Computed properties of LaEu3Fe4C4 (I4mm)

LaEu3Fe4C4 was derived from CaFeC (P4/nmm) by replacing 25% of the Ca by La in an ordered pattern, then replacing Ca by Eu.

How was it computed?
PBEsol: plane-wave DFT, gave the structure
HISS: hybrid DFT, relaxed for itself

Computing times, on virtual CPUs of a shared AMD EPYC server
Method | k-points | One run
PBEsol | 6×6×6 | 2.9 min on 1 CPU
r2SCAN | 6×6×6 | 3 min on 1 CPU
HSE06 | 6×6×6 | 4.3 min on 16 CPUs
HISS | 6×6×6 | 2.2 min on 16 CPUs
One run is the wall time to compute the 12-atom cell from scratch, at fixed geometry with those k-points, plus any analysis of its bands, orbitals and charges, which differs between methods.

The formation energy's elemental references include diamond-cubic C. PBEsol: Without U the 4f levels lie too near the Fermi level. HISS: An open 4f shell can settle in one of several states, which need not be the lowest. HISS tends to make a metal's bands too wide and its moments too large, so a GGA is often nearer to measurement. HISS is a doubly range-separated hybrid on PBE, with exact exchange only at middle range. Bulk LaEu3Fe4C4 was computed with parallel spins. At its relaxed geometry under PBEsol, the lower of two antiparallel starts ends within 15 meV per magnetic atom, so the true order is left open.

Where are the atoms?
The crystal is tetragonal (I4mm). Its primitive cell in POSCAR format:
LaEu3Fe4C4
1.0
0 0 -4.8138
0 -4.8138 0
-8.2584 2.4069 2.4069
C La Eu Fe
4 1 3 4
Direct
0.1951 0.1951 0.8902
0.6952 0.6952 0.8904
0.3061 0.8061 0.1123
0.8061 0.3061 0.1123
0.8952 0.8952 0.2904
0.3969 0.3969 0.2938
0.603 0.103 0.706
0.103 0.603 0.706
0.0002 0.0002 0.9996
0.4994 0.4994 0.9996
0.0002 0.4994 0.9996
0.4994 0.0002 0.9996

What does the calculation predict?
Formation energy (eV/atom): PBEsol gives −0.247
Spin moment per atom (μB): PBEsol gives 1.79, HISS gives 2.13
Volume per atom (Å³): PBEsol gives 15.95, HISS gives 17.18
Bulk modulus (GPa): PBEsol gives 61

It has no band gap in PBEsol, and the states at the Fermi level are mainly Eu f and Fe d. It has none in HISS either. r2SCAN in a DFT program disagrees on the formation energy, giving −0.067 eV/atom.

What is known of its stability?
At 0 K, PBEsol finds no imaginary vibration at the zone centre, though the machine-learned potential MACE-MPA-0 finds a vibration that is very soft or unstable.